Tetragonal LaLuGa2O6 from first principles

This crystal was built from LaYAl2O6 (P4/mmm; itself made from LaAlO3 by substitution) by replacing Al by Ga, then replacing Y by Lu.

PBE: plane-wave DFT (VASP), gave the structure
SevenNet-0: machine-learned potential, relaxed for itself
RPBE: plane-wave DFT (Quantum ESPRESSO), at the PBE geometry

Computing times, on virtual CPUs of a shared server
Method | k-points | One run
PBE (VASP) | 7×7×3 | not given
RPBE (Quantum ESPRESSO) | 7×7×3 | 5.7 min on 2 CPUs
SevenNet-0 | n/a | under 1 s on 1 CPU
One run is the wall time to compute the 10-atom cell from scratch, at fixed geometry with those k-points, plus any analysis of its bands, orbitals and charges, which differs between methods.

A machine-learned potential finds that this structure, once disturbed, distorts and gains at least 223 meV per atom. PBE (VASP): With the Lu_3 pseudopotential, Lu's bonds to O and F come out up to about 1% shorter than in all-electron runs with the same functional, and volumes up to 4% smaller.

Property | PBE | SevenNet-0 | RPBE
Band gap (eV) | 3.11 | n/a | 3.23
Formation energy (eV/atom) | −2.472 | −2.510 | n/a
Volume per atom (Å³) | 11.51 | 11.49 | n/a
Bulk modulus (GPa) | 181 | 184 | n/a
Harmonic-mean electron mass (m_e) | 0.608 | n/a | 0.680
Mean electronic permittivity | 4.97 | n/a | n/a

In PBE the gap is indirect; the valence edge is mainly O p; the conduction edge is mainly La d and Lu d.

At 0 K, PBE finds it unstable, with imaginary vibration at the zone centre (down to 160i cm⁻¹).

The crystal is tetragonal (P4/mmm). Its primitive cell in JSON:
{"lattice_angstrom": [[3.8627, 0.0, 0.0], [0.0, 3.8627, 0.0], [0.0, 0.0, 7.7159]], "species": ["O", "O", "O", "O", "O", "O", "Ga", "Ga", "Lu", "La"], "fractional": [[0.5, 0.0, 0.7401], [0.0, 0.5, 0.7401], [0.0, 0.0, 0.0], [0.5, 0.0, 0.2599], [0.0, 0.5, 0.2599], [0.0, 0.0, 0.5], [0.0, 0.0, 0.7451], [0.0, 0.0, 0.2549], [0.5, 0.5, 0.5], [0.5, 0.5, 0.0]]}

Ga has 6 O at 1.89 to 1.97 Å.